Relaxed structures: WFeCo2P2

Films of WFeCo2P2 with (100) faces were cut to different thicknesses. Each has the bulk's composition, and bare surfaces. Indices refer to the conventional cell of the ordered crystal (Pmn21). The in-plane lattice was held at the bulk's, and all atoms relaxed.

The (100) surface of WFeCo2P2 (Pmn21), 3.6 Å film, spin-polarized, relaxed in PBEsol (Quantum ESPRESSO):
12
Lattice="5.6818 0 0 0 6.5762 0 0 0 14.8046" pbc="T T F"
P 2.8 0.77 6.261
P 5.517 2.646 6.311
Co 0.58 0.343 6.483
Co 3.379 2.932 6.677
W 4.203 5.321 6.807
Fe 1.231 4.428 6.908
Fe 4.451 1.14 7.896
W 1.479 2.033 7.997
Co 2.303 6.22 8.127
Co 5.102 3.631 8.321
P 2.882 4.058 8.544
P 0.165 5.934 8.493

The (100) surface of WFeCo2P2 (Pmn21), 5.4 Å film, spin-polarized, relaxed in PBEsol (Quantum ESPRESSO):
18
Lattice="5.6818 0 0 0 6.5762 0 0 0 16.6092" pbc="T T F"
P 5.551 2.7 6.247
P 2.932 0.686 6.405
Co 0.71 0.612 6.472
Co 3.39 2.836 6.602
W 4.274 5.257 6.803
Fe 1.007 4.458 7.006
Fe 4.324 1.105 8.305
W 1.417 2.018 8.305
Co 5.024 3.343 8.305
P 2.794 4.011 8.305
P 0.219 6.131 8.305
Co 2.345 6.192 8.305
Fe 1.007 4.458 9.604
W 4.274 5.257 9.806
Co 3.39 2.836 10.007
Co 0.71 0.612 10.138
P 2.932 0.686 10.205
P 5.551 2.7 10.362

The (100) surface of WFeCo2P2 (Pmn21), 7.2 Å film, spin-polarized, relaxed in PBEsol (Quantum ESPRESSO):
24
Lattice="5.6818 0 0 0 6.5762 0 0 0 18.4138" pbc="T T F"
P 2.838 0.74 6.429
P 5.593 2.651 6.367
Co 0.636 0.503 6.542
W 4.153 5.323 6.642
Co 3.463 2.85 6.656
Fe 1.217 4.426 6.812
W 1.502 2.112 8.245
Fe 4.42 1.115 8.273
P 2.884 4.096 8.338
P 0.138 5.808 8.25
Co 2.293 6.184 8.321
Co 5.104 3.65 8.385
Co 0.578 0.362 10.029
P 2.798 0.808 10.076
Co 3.388 2.896 10.093
Fe 1.262 4.403 10.141
P 5.544 2.52 10.164
W 4.18 5.4 10.169
Fe 4.465 1.138 11.601
W 1.529 2.035 11.772
Co 2.218 6.138 11.758
Co 5.046 3.791 11.872
P 2.844 4.028 11.984
P 0.088 5.939 12.047
